Relaxed structures: Ba4PdZn3

In Ba4PdZn3, one Zn atom in 12 (site 3 of 3) was replaced by In or Hg. All runs used one cell of 32 atoms, in which the atoms and the lattice relaxed.

Ba4PdZn3 (Pmm2), relaxed in HISS:
{"group": "Pmm2", "cell": {"a": 4.715, "b": 4.767, "c": 13.059}, "sites": [["Ba", "1a", 0, 0, 0.2907], ["Ba", "1b", 0, 0.5, 0.0037], ["Ba", "1c", 0.5, 0, 0.7853], ["Ba", "1d", 0.5, 0.5, 0.5207], ["Pd", "1b", 0, 0.5, 0.691], ["Zn", "1a", 0, 0, 0.6003], ["Zn", "1c", 0.5, 0, 0.0935], ["Zn", "1d", 0.5, 0.5, 0.1978]]}

Ba4PdZn3 (Pmm2), relaxed in HSE06:
{"group": "Pmm2", "cell": {"a": 4.712, "b": 4.763, "c": 13.021}, "sites": [["Ba", "1a", 0, 0, 0.291], ["Ba", "1b", 0, 0.5, 0.0033], ["Ba", "1c", 0.5, 0, 0.785], ["Ba", "1d", 0.5, 0.5, 0.5209], ["Pd", "1b", 0, 0.5, 0.6915], ["Zn", "1a", 0, 0, 0.5997], ["Zn", "1c", 0.5, 0, 0.092], ["Zn", "1d", 0.5, 0.5, 0.1996]]}

In substituting for Zn (site 3 of 3) in Ba4PdZn3 (Pmm2), 1 in 12, relaxed in r2SCAN:
{"group": "Fmm2", "cell": {"a": 9.485, "b": 19.241, "c": 24.566}, "sites": [["Ba", "4a", 0, 0, 0.482], ["Ba", "4a", 0, 0, 0.9803], ["Ba", "8b", 0.25, 0.25, 0.1162], ["Ba", "8c", 0, 0.1242, 0.7283], ["Ba", "8c", 0, 0.1258, 0.229], ["Ba", "8c", 0, 0.2495, 0.4811], ["Ba", "8d", 0.2494, 0, 0.1157], ["Ba", "16e", 0.2477, 0.1268, 0.8759], ["In", "4a", 0, 0, 0.334], ["Pd", "16e", 0.2495, 0.1256, 0.0275], ["Zn", "4a", 0, 0, 0.8268], ["Zn", "8b", 0.25, 0.25, 0.2757], ["Zn", "8c", 0, 0.125, 0.0745], ["Zn", "8c", 0, 0.1255, 0.5753], ["Zn", "8c", 0, 0.2499, 0.327], ["Zn", "8d", 0.2444, 0, 0.7759]]}

In substituting for Zn (site 3 of 3) in Ba4PdZn3 (Pmm2), 1 in 12, relaxed in PBEsol:
{"group": "Fmm2", "cell": {"a": 9.345, "b": 18.647, "c": 24.182}, "sites": [["Ba", "4a", 0, 0, 0.018], ["Ba", "4a", 0, 0, 0.5193], ["Ba", "8b", 0.25, 0.25, 0.3839], ["Ba", "8c", 0, 0.1249, 0.772], ["Ba", "8c", 0, 0.1261, 0.2721], ["Ba", "8c", 0, 0.2489, 0.0192], ["Ba", "8d", 0.2498, 0, 0.3837], ["Ba", "16e", 0.2458, 0.1268, 0.6233], ["In", "4a", 0, 0, 0.1657], ["Pd", "16e", 0.2496, 0.1255, 0.4736], ["Zn", "4a", 0, 0, 0.6726], ["Zn", "8b", 0.25, 0.25, 0.2252], ["Zn", "8c", 0, 0.1251, 0.4245], ["Zn", "8c", 0, 0.1253, 0.9235], ["Zn", "8c", 0, 0.2485, 0.1718], ["Zn", "8d", 0.2447, 0, 0.7255]]}

In substituting for Zn (site 3 of 3) in Ba4PdZn3 (Pmm2), 1 in 12, relaxed in HISS:
{"group": "Fmm2", "cell": {"a": 9.609, "b": 18.996, "c": 25.871}, "sites": [["Ba", "4a", 0, 0, 0.0188], ["Ba", "4a", 0, 0, 0.5175], ["Ba", "8b", 0.25, 0.25, 0.385], ["Ba", "8c", 0, 0.1237, 0.7712], ["Ba", "8c", 0, 0.1238, 0.2706], ["Ba", "8c", 0, 0.25, 0.5174], ["Ba", "8d", 0.2493, 0, 0.8859], ["Ba", "16e", 0.247, 0.1264, 0.6264], ["In", "4a", 0, 0, 0.165], ["Pd", "16e", 0.2492, 0.1254, 0.4702], ["Zn", "4a", 0, 0, 0.6737], ["Zn", "8b", 0.25, 0.25, 0.2258], ["Zn", "8c", 0, 0.1247, 0.4252], ["Zn", "8c", 0, 0.125, 0.9253], ["Zn", "8c", 0, 0.2486, 0.1727], ["Zn", "8d", 0.2472, 0, 0.7232]]}

In substituting for Zn (site 3 of 3) in Ba4PdZn3 (Pmm2), 1 in 12, relaxed in HSE06:
{"group": "Fmm2", "cell": {"a": 9.616, "b": 18.967, "c": 25.773}, "sites": [["Ba", "4a", 0, 0, 0.0185], ["Ba", "4a", 0, 0, 0.5174], ["Ba", "8b", 0.25, 0.25, 0.3852], ["Ba", "8c", 0, 0.124, 0.2705], ["Ba", "8c", 0, 0.1241, 0.7714], ["Ba", "8c", 0, 0.2499, 0.0174], ["Ba", "8d", 0.2494, 0, 0.8858], ["Ba", "16e", 0.2467, 0.1263, 0.6264], ["In", "4a", 0, 0, 0.1646], ["Pd", "16e", 0.2491, 0.1254, 0.4703], ["Zn", "4a", 0, 0, 0.6731], ["Zn", "8b", 0.25, 0.25, 0.2265], ["Zn", "8c", 0, 0.1248, 0.4249], ["Zn", "8c", 0, 0.1251, 0.9249], ["Zn", "8c", 0, 0.2483, 0.1719], ["Zn", "8d", 0.2468, 0, 0.7245]]}

Hg substituting for Zn (site 3 of 3) in Ba4PdZn3 (Pmm2), 1 in 12, relaxed in r2SCAN:
{"group": "Fmm2", "cell": {"a": 9.485, "b": 18.967, "c": 24.817}, "sites": [["Ba", "4a", 0, 0, 0.4818], ["Ba", "4a", 0, 0, 0.9811], ["Ba", "8b", 0.25, 0.25, 0.1155], ["Ba", "8c", 0, 0.124, 0.2303], ["Ba", "8c", 0, 0.1276, 0.7286], ["Ba", "8c", 0, 0.2496, 0.481], ["Ba", "8d", 0.2495, 0, 0.6159], ["Ba", "16e", 0.2475, 0.1255, 0.8752], ["Hg", "4a", 0, 0, 0.3345], ["Pd", "16e", 0.2497, 0.1252, 0.0272], ["Zn", "4a", 0, 0, 0.8271], ["Zn", "8b", 0.25, 0.25, 0.2767], ["Zn", "8c", 0, 0.125, 0.075], ["Zn", "8c", 0, 0.1255, 0.575], ["Zn", "8c", 0, 0.2487, 0.3284], ["Zn", "8d", 0.2398, 0, 0.7735]]}

Hg substituting for Zn (site 3 of 3) in Ba4PdZn3 (Pmm2), 1 in 12, relaxed in PBEsol:
{"group": "Fmm2", "cell": {"a": 9.334, "b": 18.49, "c": 24.295}, "sites": [["Ba", "4a", 0, 0, 0.0185], ["Ba", "4a", 0, 0, 0.5192], ["Ba", "8b", 0.25, 0.25, 0.384], ["Ba", "8c", 0, 0.1248, 0.2709], ["Ba", "8c", 0, 0.1269, 0.7718], ["Ba", "8c", 0, 0.2496, 0.0192], ["Ba", "8d", 0.2495, 0, 0.8836], ["Ba", "16e", 0.2475, 0.1258, 0.6236], ["Hg", "4a", 0, 0, 0.166], ["Pd", "16e", 0.2497, 0.1253, 0.4741], ["Zn", "4a", 0, 0, 0.6717], ["Zn", "8b", 0.25, 0.25, 0.2244], ["Zn", "8c", 0, 0.125, 0.424], ["Zn", "8c", 0, 0.1254, 0.9239], ["Zn", "8c", 0, 0.2489, 0.171], ["Zn", "8d", 0.2418, 0, 0.727]]}

Hg substituting for Zn (site 3 of 3) in Ba4PdZn3 (Pmm2), 1 in 12, relaxed in HISS:
{"group": "Fmm2", "cell": {"a": 9.605, "b": 18.838, "c": 25.986}, "sites": [["Ba", "4a", 0, 0, 0.482], ["Ba", "4a", 0, 0, 0.9823], ["Ba", "8b", 0.25, 0.25, 0.1146], ["Ba", "8c", 0, 0.1246, 0.2303], ["Ba", "8c", 0, 0.1268, 0.7289], ["Ba", "8c", 0, 0.2498, 0.4823], ["Ba", "8d", 0.2496, 0, 0.615], ["Ba", "16e", 0.2483, 0.1258, 0.8732], ["Hg", "4a", 0, 0, 0.3342], ["Pd", "16e", 0.2498, 0.1253, 0.0296], ["Zn", "4a", 0, 0, 0.8276], ["Zn", "8b", 0.25, 0.25, 0.2761], ["Zn", "8c", 0, 0.125, 0.0749], ["Zn", "8c", 0, 0.1251, 0.5749], ["Zn", "8c", 0, 0.2493, 0.3278], ["Zn", "8d", 0.2432, 0, 0.7734]]}

Hg substituting for Zn (site 3 of 3) in Ba4PdZn3 (Pmm2), 1 in 12, relaxed in HSE06:
{"group": "Fmm2", "cell": {"a": 9.594, "b": 18.82, "c": 25.933}, "sites": [["Ba", "4a", 0, 0, 0.4822], ["Ba", "4a", 0, 0, 0.9825], ["Ba", "8b", 0.25, 0.25, 0.1145], ["Ba", "8c", 0, 0.1243, 0.2302], ["Ba", "8c", 0, 0.1267, 0.7287], ["Ba", "8c", 0, 0.2498, 0.4825], ["Ba", "8d", 0.2496, 0, 0.6148], ["Ba", "16e", 0.2481, 0.1256, 0.8734], ["Hg", "4a", 0, 0, 0.3347], ["Pd", "16e", 0.2497, 0.1252, 0.0295], ["Zn", "4a", 0, 0, 0.8281], ["Zn", "8b", 0.25, 0.25, 0.2749], ["Zn", "8c", 0, 0.125, 0.0752], ["Zn", "8c", 0, 0.1251, 0.5752], ["Zn", "8c", 0, 0.2492, 0.3288], ["Zn", "8d", 0.243, 0, 0.7726]]}
